Monoclinic CHP5O3 from first principles

CHP5O3 was built from CHN5O3 (Cc) by replacing N by P.

Method
The geometry is from HSE06+D3 (VASP, 520 eV cutoff) under symmetry constraints. Single-point runs followed with G0W0@LDA (ABINIT).

Computing times, on virtual CPUs of a shared AMD EPYC server
Method | k-points | One run
HSE06+D3 (VASP) | 3×3×3 | not given
r2SCAN+D3(BJ) (our DFT code) | 3×3×3 | 58 s on 1 CPU
r2SCAN (VASP) | 3×3×3 | not given
TASK (VASP) | 3×3×3 | not given
PBE0 (our DFT code) | 2×2×2 | 46 s on 1 CPU
G0W0@LDA (ABINIT) | 1×1×1 | not given
evGW@r2SCAN (VASP) | 2×2×2 | not given
One run is the wall time to compute the 20-atom cell from scratch, at fixed geometry with those k-points, plus any analysis of its bands, orbitals and charges, which differs between methods. Semilocal runs correct the energies, forces and stresses of HSE06+D3 (VASP) for a coarse k-mesh, and a single run's time leaves them out.

An atom moved by 1.8 Å as the cell relaxed, so its bonds may not be those that it was built with. The G0W0@LDA k-mesh misses a band edge, which was reached by a step of 0.13 eV along the r2SCAN+D3(BJ) bands. HSE06+D3 (VASP): In tests on layered crystals, this functional mostly had a layer's own lattice within 1%, but put the layers 2 to 3% too far apart. The HSE06+D3 k-mesh is coarse, which can put its gap about 0.05 eV off.

Structure
data_CHP5O3
_symmetry_space_group_name_H-M 'Cc'
_symmetry_Int_Tables_number 9
_cell_length_a 8.223
_cell_length_b 10.756
_cell_length_c 6.647
_cell_angle_alpha 90
_cell_angle_beta 102.83
_cell_angle_gamma 90
loop_
_atom_site_label
_atom_site_fract_x
_atom_site_fract_y
_atom_site_fract_z
H1 0.4918 0.019 0.9841
C1 0.1123 0.1536 0.0294
P1 0.0115 0.007 0.9771
P2 0.3299 0.5317 0.1717
P3 0.308 0.7356 0.1765
P4 0.0736 0.2581 0.2035
P5 0.3162 0.1758 0.9859
O1 0.168 0.4701 0.0721
O2 0.4274 0.2425 0.1563
O3 0.3717 0.0443 0.9277

Stability
At 0 K, rVV10 in our DFT code finds no imaginary vibration at the zone centre.

Properties
Property | Method and value
Band gap (eV) | HSE06+D3 gives 1.57, G0W0@LDA gives 1.87
Volume per atom (Å³) | HSE06+D3 gives 14.33
Harmonic-mean electron mass (m_e) | HSE06+D3 gives 0.855

In HSE06+D3 the gap is indirect. evGW@r2SCAN tends to overestimate gaps. The self-consistent evGW@r2SCAN in the program VASP gives a band gap of 2.02 eV. LDA in the program Quantum ESPRESSO disagrees on the band gap, giving 0.61 eV. Local-orbital LDA in the program CP2K disagrees on the band gap, giving 0.64 eV. TASK in the program GPAW has no result, as it didn't converge within the allowed steps.